Computed properties of AuAsP2S7 (C2)

AuAsP2S7 was modelled from AuSbP2O7 (C2; itself made from Mn2V2O7 by substitution) by replacing Sb by As, then replacing O by S.

How was it computed?
GPAW relaxed the cell in PBEsol, with GPAW's PBE PAW data sets, plane waves to 800 eV, Gaussian smearing of 0.02 eV. A copy was also relaxed with the machine-learned potential SevenNet-l3i5+D3(BJ).

Computing times, on virtual CPUs of a shared server
Method | k-points | One run
PBEsol (GPAW) | 4×4×5 | 6.1 min on 8 CPUs
r2SCAN+rVV10 (VASP) | 4×4×5 | not given
SevenNet-l3i5+D3(BJ) | n/a | under 1 s on 1 CPU
One run is the wall time to compute the 11-atom cell from scratch, at fixed geometry with those k-points, plus any analysis of its bands, orbitals and charges, which differs between methods.

An atom moved by 1.2 Å as the cell relaxed, so its bonds may not be those that it was built with. A machine-learned potential finds that this structure, once disturbed, distorts and gains at least 31 meV per atom. The formation energy's elemental references include orthorhombic P and the S8 molecule.

Where are the atoms?
The crystal is monoclinic (C2). Its primitive cell in POSCAR format:
AuAsP2S7
1.0
3.9504 -5.7658 -0.1824
3.9504 5.7658 -0.1824
-1.4999 0 5.7329
S P As Au
7 2 1 1
Direct
0.3664 0.6336 0.5
0.0489 0.3773 0.7406
0.6227 0.9511 0.2594
0.4893 0.2428 0.734
0.7572 0.5107 0.266
0.1606 0.1011 0.2474
0.8989 0.8394 0.7526
0.6716 0.7189 0.4257
0.2811 0.3284 0.5743
0.8816 0.1184 0
0.3217 0.6783 0

What does the calculation predict?
Property | Method and value
Band gap (eV) | PBEsol gives 0.87
Formation energy (eV/atom) | PBEsol gives −0.059, SevenNet-l3i5+D3(BJ) gives −0.169
Volume per atom (Å³) | PBEsol gives 23.46, SevenNet-l3i5+D3(BJ) gives 22.36
Bulk modulus (GPa) | SevenNet-l3i5+D3(BJ) gives 25

In PBEsol the gap is indirect; the valence edge is mainly S p and Au d. Local-orbital PBE in the program CP2K disagrees on the volume per atom, giving 27.39 Å³. r2SCAN+rVV10 in the program VASP disagrees on the band gap, giving 1.14 eV.

What is known of its stability?
At 0 K, SevenNet-l3i5+D3(BJ) finds no imaginary vibration at the zone centre.